Mo3Ru2Al (P4/mmm)

Mo3Ru2Al was modelled from Ta3Ru2Al (P4/mmm; itself made from TaRu by substitution) by replacing Ta by Mo.

We optimised the atoms and lattice with plane-wave PBEsol, keeping the symmetry. For comparison we relaxed it with the machine-learned potential PET-OMat-S.

Computing times, on virtual CPUs of a shared Intel Xeon (Granite Rapids) server
Method | k-points | One run
PBEsol | 14×14×4 | 63 s on 1 CPU
r2SCAN | 14×14×4 | 91 s on 1 CPU
PET-OMat-S | n/a | under 1 s on 1 CPU
One run is the wall time to compute the 6-atom cell from scratch, at fixed geometry with those k-points, plus any analysis of its bands, orbitals and charges, which differs between methods.

The plasma energy is the unscreened one, from the bands' slopes on the Fermi surface, which was sampled on a fine grid of its own, and not on the k-mesh. It is not the plasmon's energy, which is shifted by transitions between bands. Among metals that have been measured, Drude fits to optical data mostly come within 10% of such values for simple and noble metals. They are up to about 40% lower for transition metals and their compounds, and lower still for strongly correlated ones. The mean over directions is a root mean square, and can be far from the value in any one direction: here the values in the basal plane and along c differ by a factor of up to 2.0. The product ρλ of resistivity and mean free path follows from the Fermi surface alone, which was sampled on a fine grid of its own, and not on the k-mesh. It assumes one mean free path λ for all electrons, and gives neither ρ nor λ by itself. The smaller it is, the less resistivity a thin film's or wire's surfaces add. As a guide to real films it is rough: among metals that have been measured, fits to resistivity against thickness match it for some, and are larger for most, at times tenfold. The mean over directions is a harmonic one, and can be far from the value in any one direction: here the values in the basal plane and along c differ by a factor of up to 3.9.

The crystal is tetragonal, P4/mmm (No. 123), with a = 2.768 Å, c = 11.367 Å. Its sites are Al 1b (0, 0, 1/2); Ru 2g (0, 0, 0.1684); Mo 1c (1/2, 1/2, 0), 2h (1/2, 1/2, 0.3274).

Method | Formation energy (eV/atom) | Volume per atom (Å³) | Drude plasma energy (mean over directions), in eV | Resistivity times mean free path, ρλ (mean over directions), in 10⁻¹⁶ Ω m²
PBEsol | −0.032 | 14.52 | 5.99 | 7.7
PET-OMat-S | −0.027 | 14.94 | n/a | n/a

It has no band gap in PBEsol, and the states at the Fermi level are mainly Mo d and Ru d.

At 0 K, PBEsol finds no imaginary vibration at the zone centre.